Relaxed structures: Mg5Sc6Al

In Mg5Sc6Al, one Mg atom in 15 (next to 6 Mg and 8 Sc) was replaced by Zn, Ag or Sn. All runs used one cell of 36 atoms, in which the atoms and the lattice relaxed.

Mg5Sc6Al (Cmmm), relaxed in r2SCAN+D3(BJ):
{"group": "Cmmm", "cell": {"a": 4.988, "b": 14.981, "c": 7.058}, "sites": [["Al", "2c", 0, 0.5, 0.5], ["Mg", "2b", 0, 0.5, 0], ["Mg", "4i", 0, 0.1681, 0], ["Mg", "4j", 0, 0.1703, 0.5], ["Sc", "4k", 0, 0, 0.2592], ["Sc", "8n", 0, 0.3379, 0.2561]]}

Mg5Sc6Al (Cmmm), relaxed in HSE06:
{"group": "Cmmm", "cell": {"a": 5.03, "b": 15.104, "c": 7.096}, "sites": [["Al", "2c", 0, 0.5, 0.5], ["Mg", "2b", 0, 0.5, 0], ["Mg", "4i", 0, 0.1679, 0], ["Mg", "4j", 0, 0.1708, 0.5], ["Sc", "4k", 0, 0, 0.2595], ["Sc", "8n", 0, 0.3381, 0.2564]]}

Mg5Sc6Al (Cmmm), relaxed in HISS:
{"group": "Cmmm", "cell": {"a": 5.034, "b": 15.113, "c": 7.097}, "sites": [["Al", "2c", 0, 0.5, 0.5], ["Mg", "2b", 0, 0.5, 0], ["Mg", "4i", 0, 0.1678, 0], ["Mg", "4j", 0, 0.1708, 0.5], ["Sc", "4k", 0, 0, 0.2589], ["Sc", "8n", 0, 0.338, 0.2559]]}

Zn substituting for Mg (next to 6 Mg and 8 Sc) in Mg5Sc6Al (Cmmm), 1 in 15, relaxed in r2SCAN:
36
Lattice="-5.0107 0 -7.0504 -7.5163 7.525 0.0002 7.5163 7.525 -0.0002" pbc="T T T"
Mg -5.052 7.503 -7.042
Mg -7.487 10.058 -7.04
Mg -5.051 12.556 -7.043
Sc -2.504 7.595 -5.28
Sc -4.906 9.974 -5.266
Sc -0.1 9.981 -5.328
Sc -2.504 12.504 -5.31
Sc -2.512 2.435 -5.249
Sc -5.007 5.089 -5.244
Sc -0.006 5.105 -5.234
Sc -7.523 7.522 -5.215
Sc 2.511 7.52 -5.222
Mg -5.068 2.557 -3.613
Mg 0 2.571 -3.525
Mg -2.52 4.984 -3.534
Al -4.999 7.496 -3.513
Al 0 7.577 -3.525
Mg -4.996 12.509 -3.516
Mg 0 12.464 -3.525
Al -2.517 15.021 -3.537
Mg -2.448 10.082 -3.437
Sc -2.61 2.449 -1.784
Sc 0.006 5.105 -1.817
Sc -7.51 7.522 -1.835
Sc -2.51 7.52 -1.828
Sc 2.505 7.595 -1.771
Sc -5.004 9.96 -1.802
Sc -2.509 12.614 -1.806
Sc -5.012 4.979 -1.741
Sc 0.1 9.981 -1.722
Mg -0.029 2.533 -0.01
Mg -2.465 5.031 -0.007
Mg 2.505 5.008 0
Mg -5.011 7.496 0
Mg 5.052 7.503 -0.008
Zn 2.505 10.025 0

Zn substituting for Mg (next to 6 Mg and 8 Sc) in Mg5Sc6Al (Cmmm), 1 in 15, relaxed in PBEsol:
36
Lattice="-4.9613 0 -6.9935 -7.4429 7.4508 0.0007 7.4429 7.4508 -0.0007" pbc="T T T"
Mg -4.998 7.433 -6.983
Mg -7.413 9.961 -6.978
Mg -4.998 12.427 -6.984
Sc -0.101 9.881 -5.287
Sc -2.478 12.379 -5.264
Sc -2.49 2.407 -5.203
Sc -4.961 5.042 -5.201
Sc -0.004 5.062 -5.186
Sc -7.448 7.445 -5.168
Sc 2.484 7.446 -5.18
Sc -2.478 7.523 -5.233
Sc -4.853 9.872 -5.218
Mg -5.021 2.528 -3.584
Mg 0 2.542 -3.497
Mg -2.498 4.939 -3.507
Al -4.949 7.42 -3.484
Al 0 7.507 -3.497
Mg 0 12.343 -3.497
Mg -4.945 12.39 -3.486
Al -2.494 14.871 -3.51
Mg -2.421 9.979 -3.409
Sc -2.589 2.421 -1.775
Sc 0.005 5.062 -1.808
Sc -7.437 7.445 -1.824
Sc -2.483 7.446 -1.814
Sc 2.479 7.523 -1.761
Sc -4.953 9.858 -1.79
Sc -2.482 12.493 -1.792
Sc -4.964 4.928 -1.729
Sc 0.102 9.881 -1.707
Mg -0.029 2.51 -0.015
Mg -2.444 4.976 -0.009
Mg 2.481 4.957 0
Mg -4.962 7.42 0
Mg 4.998 7.433 -0.011
Zn 2.481 9.929 0

Zn substituting for Mg (next to 6 Mg and 8 Sc) in Mg5Sc6Al (Cmmm), 1 in 15, relaxed in r2SCAN+D3(BJ):
36
Lattice="-4.9733 0 -7.0043 -7.4602 7.468 0.0002 7.4602 7.468 -0.0002" pbc="T T T"
Mg -5.013 7.447 -6.997
Mg -7.432 9.981 -6.995
Mg -5.013 12.46 -6.997
Sc -0.096 9.908 -5.292
Sc -2.486 12.409 -5.275
Sc -2.493 2.421 -5.216
Sc -4.97 5.046 -5.212
Sc -0.005 5.061 -5.202
Sc -7.466 7.465 -5.185
Sc -2.486 7.537 -5.247
Sc 2.492 7.464 -5.192
Sc -4.873 9.901 -5.232
Mg -5.029 2.535 -3.587
Mg 0 2.547 -3.502
Mg -2.501 4.95 -3.511
Al -4.962 7.44 -3.49
Al 0 7.517 -3.502
Mg -4.959 12.418 -3.493
Mg 0 12.375 -3.502
Al -2.498 14.908 -3.514
Mg -2.431 10.003 -3.417
Sc -2.587 2.433 -1.772
Sc 0.006 5.061 -1.802
Sc -7.454 7.465 -1.819
Sc -2.492 7.464 -1.813
Sc 2.486 7.537 -1.757
Sc -4.967 9.889 -1.789
Sc -2.49 12.515 -1.793
Sc -4.974 4.941 -1.729
Sc 0.096 9.908 -1.712
Mg -0.028 2.513 -0.01
Mg -2.447 4.992 -0.007
Mg 2.487 4.97 0
Mg -4.973 7.441 0
Mg 5.013 7.447 -0.008
Zn 2.487 9.951 0

Zn substituting for Mg (next to 6 Mg and 8 Sc) in Mg5Sc6Al (Cmmm), 1 in 15, relaxed in HSE06:
36
Lattice="-5.0153 0 -7.0491 -7.5228 7.5304 -0.0002 7.5228 7.5304 0.0002" pbc="T T T"
Mg -5.052 7.51 -7.044
Mg -7.499 10.062 -7.044
Mg -5.053 12.566 -7.045
Sc -2.507 7.589 -5.273
Sc -4.926 9.983 -5.267
Sc -0.085 9.988 -5.312
Sc -2.507 12.526 -5.3
Sc -2.512 2.439 -5.246
Sc -5.012 5.092 -5.242
Sc -0.005 5.104 -5.236
Sc -7.529 7.528 -5.219
Sc 2.512 7.526 -5.222
Mg -5.06 2.563 -3.602
Mg 0 2.575 -3.524
Mg -2.518 4.98 -3.532
Al -5.006 7.506 -3.515
Al 0 7.572 -3.524
Mg -5.005 12.51 -3.517
Mg 0 12.476 -3.524
Al -2.517 15.037 -3.534
Mg -2.463 10.093 -3.447
Sc -2.596 2.453 -1.782
Sc 0.005 5.104 -1.813
Sc -7.517 7.528 -1.831
Sc -2.513 7.526 -1.827
Sc 2.507 7.589 -1.776
Sc -5.011 9.969 -1.803
Sc -2.511 12.622 -1.807
Sc -5.016 4.995 -1.749
Sc 0.085 9.988 -1.737
Mg -0.024 2.532 -0.005
Mg -2.47 5.035 -0.004
Mg 2.508 5.01 0
Mg -5.015 7.506 0
Mg 5.052 7.51 -0.005
Zn 2.508 10.03 0

Zn substituting for Mg (next to 6 Mg and 8 Sc) in Mg5Sc6Al (Cmmm), 1 in 15, relaxed in HISS:
36
Lattice="-5.0168 0 -7.0504 -7.5255 7.5326 0.0002 7.5255 7.5326 -0.0002" pbc="T T T"
Mg -5.056 7.511 -7.046
Mg -7.501 10.064 -7.047
Mg -5.056 12.574 -7.047
Sc -2.508 7.591 -5.278
Sc -4.928 9.988 -5.273
Sc -0.085 9.993 -5.316
Sc -2.508 12.527 -5.305
Sc -2.513 2.441 -5.249
Sc -5.013 5.091 -5.244
Sc -0.005 5.103 -5.241
Sc -7.532 7.532 -5.221
Sc 2.514 7.529 -5.224
Mg -5.062 2.563 -3.602
Mg 0 2.576 -3.525
Mg -2.519 4.982 -3.532
Al -5.008 7.508 -3.516
Al 0 7.574 -3.525
Mg -5.007 12.514 -3.519
Mg 0 12.481 -3.525
Al -2.517 15.041 -3.534
Mg -2.463 10.096 -3.448
Sc -2.598 2.456 -1.778
Sc 0.005 5.103 -1.81
Sc -7.519 7.532 -1.829
Sc -2.514 7.529 -1.827
Sc 2.508 7.591 -1.773
Sc -5.012 9.974 -1.802
Sc -2.513 12.624 -1.806
Sc -5.017 4.994 -1.746
Sc 0.085 9.993 -1.735
Mg -0.024 2.531 -0.004
Mg -2.469 5.041 -0.004
Mg 2.508 5.013 0
Mg -5.017 7.508 0
Mg 5.056 7.511 -0.005
Zn 2.508 10.03 0

Ag substituting for Mg (next to 6 Mg and 8 Sc) in Mg5Sc6Al (Cmmm), 1 in 15, relaxed in r2SCAN:
36
Lattice="-5.0091 0 -7.0761 -7.514 7.5239 0.0002 7.514 7.5239 -0.0002" pbc="T T T"
Mg -5.048 7.498 -7.074
Mg -7.496 10.055 -7.073
Mg -5.05 12.558 -7.072
Sc -2.506 2.438 -5.264
Sc -5.005 5.088 -5.26
Sc -0.005 5.095 -5.254
Sc -2.504 7.57 -5.279
Sc -4.936 9.969 -5.282
Sc -0.074 9.977 -5.322
Sc -2.504 12.537 -5.311
Sc -7.52 7.524 -5.236
Sc 2.511 7.521 -5.237
Mg -5.049 2.561 -3.615
Mg 0 2.567 -3.538
Mg -2.514 4.976 -3.544
Al -5.004 7.501 -3.527
Al 0 7.559 -3.538
Mg -2.465 10.085 -3.461
Mg -5 12.5 -3.532
Mg 0 12.473 -3.538
Al -2.51 15.025 -3.549
Sc -2.578 2.445 -1.794
Sc -5.01 5.013 -1.765
Sc 0.005 5.095 -1.822
Sc -7.508 7.524 -1.839
Sc -2.511 7.521 -1.839
Sc 2.505 7.57 -1.797
Sc -5.007 9.962 -1.812
Sc 0.075 9.977 -1.754
Sc -2.508 12.612 -1.816
Mg -0.018 2.531 -0.003
Mg -2.464 5.034 -0.004
Mg 2.505 5.001 0
Mg -5.009 7.509 0
Mg 5.049 7.498 -0.002
Ag 2.505 10.015 0

Ag substituting for Mg (next to 6 Mg and 8 Sc) in Mg5Sc6Al (Cmmm), 1 in 15, relaxed in PBEsol:
36
Lattice="-4.9598 0 -7.0137 -7.4404 7.4502 0.0005 7.4404 7.4502 -0.0005" pbc="T T T"
Mg -4.993 7.428 -7.009
Mg -7.423 9.958 -7.005
Mg -4.997 12.428 -7.007
Sc -0.072 9.877 -5.274
Sc -2.478 12.417 -5.261
Sc -2.484 2.411 -5.212
Sc -4.958 5.041 -5.211
Sc -0.004 5.053 -5.202
Sc -7.445 7.447 -5.185
Sc 2.484 7.447 -5.189
Sc -2.478 7.495 -5.225
Sc -4.886 9.868 -5.231
Mg -5.001 2.532 -3.58
Mg 0 2.539 -3.507
Mg -2.491 4.931 -3.512
Al -4.953 7.427 -3.495
Al 0 7.489 -3.507
Mg -4.949 12.381 -3.501
Mg 0 12.352 -3.507
Al -2.487 14.877 -3.518
Mg -2.439 9.982 -3.434
Sc -2.554 2.417 -1.782
Sc -4.962 4.967 -1.753
Sc 0.004 5.053 -1.812
Sc -7.435 7.447 -1.828
Sc -2.484 7.447 -1.825
Sc 2.479 7.495 -1.789
Sc -4.956 9.861 -1.801
Sc -2.482 12.491 -1.803
Sc 0.072 9.877 -1.74
Mg -0.017 2.508 -0.008
Mg -2.443 4.978 -0.006
Mg 2.48 4.951 0
Mg -4.96 7.436 0
Mg 4.994 7.428 -0.005
Ag 2.48 9.922 0

Ag substituting for Mg (next to 6 Mg and 8 Sc) in Mg5Sc6Al (Cmmm), 1 in 15, relaxed in r2SCAN+D3(BJ):
36
Lattice="-4.9739 0 -7.0206 -7.4611 7.47 0.0002 7.4611 7.47 -0.0002" pbc="T T T"
Mg -5.011 7.445 -7.018
Mg -7.444 9.982 -7.017
Mg -5.013 12.466 -7.016
Sc -0.069 9.908 -5.278
Sc -2.486 12.448 -5.27
Sc -2.489 2.424 -5.224
Sc -4.97 5.048 -5.221
Sc -0.004 5.054 -5.216
Sc -7.467 7.47 -5.199
Sc -2.487 7.513 -5.239
Sc 2.493 7.468 -5.2
Sc -4.906 9.9 -5.242
Mg -5.011 2.54 -3.583
Mg 0 2.545 -3.51
Mg -2.495 4.944 -3.516
Al -4.969 7.448 -3.5
Al 0 7.502 -3.51
Mg -4.966 12.414 -3.505
Mg 0 12.388 -3.51
Al -2.492 14.918 -3.52
Mg -2.45 10.009 -3.438
Sc -2.555 2.43 -1.779
Sc -4.975 4.978 -1.751
Sc 0.005 5.054 -1.805
Sc -7.455 7.47 -1.821
Sc -2.493 7.468 -1.821
Sc 2.487 7.513 -1.782
Sc -4.972 9.894 -1.797
Sc -2.491 12.518 -1.8
Sc 0.069 9.908 -1.743
Mg -0.017 2.512 -0.003
Mg -2.448 4.996 -0.004
Mg 2.487 4.965 0
Mg 5.012 7.445 -0.002
Mg -4.974 7.457 0
Ag 2.487 9.947 0

Ag substituting for Mg (next to 6 Mg and 8 Sc) in Mg5Sc6Al (Cmmm), 1 in 15, relaxed in HSE06:
36
Lattice="-5.0152 0 -7.0694 -7.522 7.5303 -0.0006 7.522 7.5303 0.0006" pbc="T T T"
Mg -5.027 2.529 -7.067
Mg 0.04 7.504 -7.068
Mg -5.058 12.576 -7.068
Sc -2.508 2.441 -5.257
Sc -5.011 5.09 -5.256
Sc -0.004 5.094 -5.253
Sc -2.509 7.571 -5.277
Sc -4.95 9.981 -5.284
Sc -0.066 9.988 -5.308
Sc -2.508 12.553 -5.304
Sc -7.53 7.533 -5.237
Sc 2.516 7.528 -5.232
Mg -5.046 2.567 -3.606
Mg 0 2.572 -3.534
Mg -2.513 4.975 -3.541
Al -5.013 7.51 -3.527
Al 0 7.557 -3.534
Mg -2.476 10.097 -3.464
Mg -5.009 12.505 -3.529
Mg 0 12.487 -3.534
Al -2.51 15.04 -3.542
Sc -2.573 2.451 -1.786
Sc -5.014 5.023 -1.766
Sc 0.003 5.094 -1.816
Sc -7.515 7.533 -1.833
Sc -2.516 7.528 -1.837
Sc 2.508 7.571 -1.792
Sc -5.014 9.971 -1.812
Sc 0.065 9.988 -1.761
Sc -2.511 12.62 -1.814
Mg -2.464 5.046 -0.002
Mg 2.507 5.003 0
Mg -5.015 7.52 0
Mg -0.041 7.504 -0.001
Ag 2.507 10.01 0
Mg -2.495 10.059 -0.003

Ag substituting for Mg (next to 6 Mg and 8 Sc) in Mg5Sc6Al (Cmmm), 1 in 15, relaxed in HISS:
36
Lattice="-5.0197 0 -7.0653 -7.5292 7.5371 -0.0002 7.5292 7.5371 0.0002" pbc="T T T"
Mg -5.034 2.531 -7.063
Mg -5.062 12.588 -7.064
Sc -2.511 2.444 -5.258
Sc -5.016 5.093 -5.256
Sc -0.003 5.098 -5.254
Sc -2.511 7.581 -5.278
Sc -4.952 9.992 -5.282
Sc -0.067 9.998 -5.309
Sc -2.51 12.559 -5.304
Sc -7.536 7.539 -5.236
Sc 2.518 7.535 -5.232
Mg -5.053 2.568 -3.605
Mg 0 2.575 -3.533
Mg -2.516 4.981 -3.539
Al -5.017 7.515 -3.525
Al 0 7.565 -3.533
Mg -2.476 10.105 -3.461
Mg -5.013 12.518 -3.526
Mg 0 12.498 -3.533
Al -2.513 15.052 -3.541
Sc -2.578 2.455 -1.784
Sc -5.019 5.022 -1.761
Sc 0.003 5.098 -1.812
Sc -7.522 7.539 -1.829
Sc -2.518 7.535 -1.833
Sc 2.511 7.581 -1.787
Sc -5.018 9.981 -1.807
Sc 0.067 9.998 -1.756
Sc -2.513 12.63 -1.81
Mg 2.51 5.009 0
Mg -2.467 5.051 -0.002
Mg -5.019 7.525 0
Mg -0.041 7.511 0
Mg 5.061 7.511 0.001
Ag 2.51 10.022 0
Mg -2.496 10.068 -0.002

Sn substituting for Mg (next to 6 Mg and 8 Sc) in Mg5Sc6Al (Cmmm), 1 in 15, relaxed in r2SCAN:
36
Lattice="-5.0173 0 -7.0802 -7.5262 7.534 0.0002 7.5262 7.534 -0.0002" pbc="T T T"
Mg -5.027 2.533 -7.078
Mg -5.058 7.503 -7.076
Mg -5.057 12.575 -7.079
Sc -2.509 2.439 -5.257
Sc -5.015 5.094 -5.261
Sc -0.005 5.102 -5.255
Sc -5.005 9.982 -5.275
Sc -0.011 9.985 -5.281
Sc -2.506 12.61 -5.279
Sc -7.532 7.533 -5.233
Sc -2.504 7.53 -5.246
Sc 2.509 7.531 -5.24
Mg -5.026 2.567 -3.589
Mg 0 2.573 -3.54
Mg -2.518 4.962 -3.531
Al -5.007 7.53 -3.547
Al 5.007 7.53 -3.533
Al 0 7.558 -3.54
Mg -2.5 10.101 -3.491
Mg -5.008 12.496 -3.549
Mg 0 12.488 -3.54
Sc -2.521 2.447 -1.805
Sc -5.02 5.076 -1.801
Sc 0.005 5.102 -1.825
Sc -7.521 7.533 -1.847
Sc -2.509 7.531 -1.84
Sc 2.504 7.53 -1.834
Sc -5.017 9.973 -1.824
Sc 0.011 9.985 -1.8
Sc -2.511 12.628 -1.819
Mg -2.469 5.041 -0.002
Mg 2.509 5.008 0
Mg -5.017 7.525 0
Mg 5.058 7.503 -0.004
Mg -2.499 10.067 -0.002
Sn 2.509 10.053 0

Sn substituting for Mg (next to 6 Mg and 8 Sc) in Mg5Sc6Al (Cmmm), 1 in 15, relaxed in PBEsol:
36
Lattice="-4.9708 0 -7.015 -7.4569 7.4638 0.0005 7.4569 7.4638 -0.0005" pbc="T T T"
Mg -5.007 7.436 -7.01
Mg -5.007 12.453 -7.013
Sc -2.486 2.413 -5.202
Sc -4.97 5.048 -5.209
Sc -0.004 5.057 -5.203
Sc -7.462 7.463 -5.182
Sc -2.481 7.46 -5.198
Sc 2.486 7.461 -5.189
Sc -4.958 9.886 -5.224
Sc -0.01 9.89 -5.231
Sc -2.482 12.495 -5.228
Mg -4.981 2.54 -3.55
Mg 0 2.546 -3.508
Mg -2.495 4.919 -3.5
Al -4.96 7.459 -3.514
Al 0 7.489 -3.508
Al 4.961 7.459 -3.501
Mg -2.475 10.003 -3.465
Mg -4.962 12.383 -3.515
Mg 0 12.375 -3.508
Sc -2.498 2.422 -1.791
Sc -4.974 5.031 -1.787
Sc 0.004 5.057 -1.812
Sc -7.452 7.463 -1.833
Sc -2.485 7.461 -1.827
Sc 2.481 7.46 -1.818
Sc -4.97 9.877 -1.812
Sc 0.011 9.89 -1.785
Sc -2.487 12.512 -1.806
Mg -0.007 2.511 0
Mg -2.45 4.989 -0.002
Mg 2.486 4.957 0
Mg 5.007 7.436 -0.005
Mg -4.971 7.456 0
Mg -2.478 9.975 0
Sn 2.486 9.962 0

Sn substituting for Mg (next to 6 Mg and 8 Sc) in Mg5Sc6Al (Cmmm), 1 in 15, relaxed in r2SCAN+D3(BJ):
36
Lattice="-4.9802 0 -7.0312 -7.4707 7.4776 0.0002 7.4707 7.4776 -0.0002" pbc="T T T"
Mg -4.988 2.514 -7.029
Mg -5.017 7.448 -7.027
Mg -5.017 12.479 -7.03
Sc -2.49 2.425 -5.222
Sc -4.979 5.051 -5.227
Sc -0.004 5.059 -5.221
Sc -7.476 7.477 -5.201
Sc -2.485 7.471 -5.212
Sc 2.49 7.475 -5.208
Sc -4.973 9.91 -5.24
Sc -0.006 9.913 -5.243
Sc -2.487 12.517 -5.242
Mg -4.987 2.544 -3.559
Mg 0 2.549 -3.516
Mg -2.499 4.928 -3.507
Al -4.97 7.475 -3.523
Al 0 7.499 -3.516
Al 4.97 7.475 -3.508
Mg -2.483 10.021 -3.472
Mg -4.972 12.406 -3.524
Mg 0 12.399 -3.516
Sc -2.497 2.433 -1.791
Sc -4.983 5.039 -1.789
Sc 0.004 5.059 -1.81
Sc -7.465 7.477 -1.83
Sc -2.49 7.475 -1.824
Sc 2.485 7.471 -1.819
Sc -4.981 9.902 -1.809
Sc 0.006 9.913 -1.789
Sc -2.492 12.529 -1.804
Mg -2.453 5.001 -0.001
Mg 2.49 4.97 0
Mg 5.018 7.448 -0.004
Mg -4.98 7.47 0
Mg -2.483 9.991 -0.002
Sn 2.49 9.978 0

Sn substituting for Mg (next to 6 Mg and 8 Sc) in Mg5Sc6Al (Cmmm), 1 in 15, relaxed in HSE06:
36
Lattice="-5.0165 0 -7.0747 -7.5251 7.5326 0.0002 7.5251 7.5326 -0.0002" pbc="T T T"
Mg -5.024 2.531 -7.074
Mg -5.055 7.502 -7.07
Mg -5.057 12.576 -7.072
Sc -5.017 5.093 -5.257
Sc -5.011 9.982 -5.272
Sc 0 9.985 -5.271
Sc -2.504 12.614 -5.269
Sc -2.511 2.438 -5.247
Sc -0.003 5.105 -5.249
Sc -7.529 7.529 -5.229
Sc -2.502 7.519 -5.235
Sc 2.505 7.53 -5.236
Mg -5.023 2.569 -3.582
Mg 0 2.574 -3.537
Mg -2.518 4.954 -3.527
Al -5.005 7.53 -3.546
Al 5.005 7.53 -3.529
Al 0 7.558 -3.537
Mg -2.502 10.102 -3.492
Mg -5.007 12.487 -3.548
Mg 0 12.483 -3.537
Sc -2.514 2.449 -1.803
Sc -5.021 5.081 -1.806
Sc 0.004 5.105 -1.825
Sc -7.521 7.529 -1.845
Sc -2.505 7.53 -1.839
Sc 2.502 7.519 -1.84
Sc -5.014 9.97 -1.828
Sc 0.001 9.985 -1.804
Sc -2.508 12.626 -1.817
Mg -2.468 5.044 -0.002
Mg 2.508 5.008 0
Mg -5.017 7.524 0
Mg 5.055 7.502 -0.004
Sn 2.508 10.045 0
Mg -2.501 10.064 -0.001

Sn substituting for Mg (next to 6 Mg and 8 Sc) in Mg5Sc6Al (Cmmm), 1 in 15, relaxed in HISS:
36
Lattice="-5.018 0 -7.0755 -7.5274 7.5352 0.0003 7.5274 7.5352 -0.0003" pbc="T T T"
Mg -5.027 2.531 -7.074
Mg -5.057 7.505 -7.071
Mg -5.059 12.583 -7.073
Sc -2.512 2.439 -5.251
Sc -5.018 5.095 -5.262
Sc -0.003 5.107 -5.252
Sc -5.012 9.986 -5.276
Sc -0.001 9.99 -5.276
Sc -2.505 12.616 -5.272
Sc -7.531 7.531 -5.232
Sc -2.502 7.521 -5.237
Sc 2.505 7.532 -5.24
Mg -5.025 2.569 -3.585
Mg 0 2.576 -3.538
Mg -2.519 4.955 -3.527
Al -5.006 7.533 -3.547
Al 5.006 7.533 -3.528
Al 0 7.563 -3.538
Mg -2.503 10.105 -3.491
Mg -5.008 12.491 -3.549
Mg 0 12.486 -3.538
Sc -2.515 2.451 -1.8
Sc -5.022 5.081 -1.803
Sc 0.004 5.107 -1.824
Sc -7.524 7.531 -1.844
Sc -2.505 7.532 -1.836
Sc 2.502 7.521 -1.839
Sc -5.016 9.974 -1.824
Sc 0.001 9.99 -1.8
Sc -2.509 12.63 -1.813
Mg -2.468 5.048 -0.002
Mg 2.509 5.012 0
Mg -5.018 7.525 0
Mg 5.057 7.505 -0.005
Sn 2.509 10.046 0
Mg -2.5 10.066 -0.001
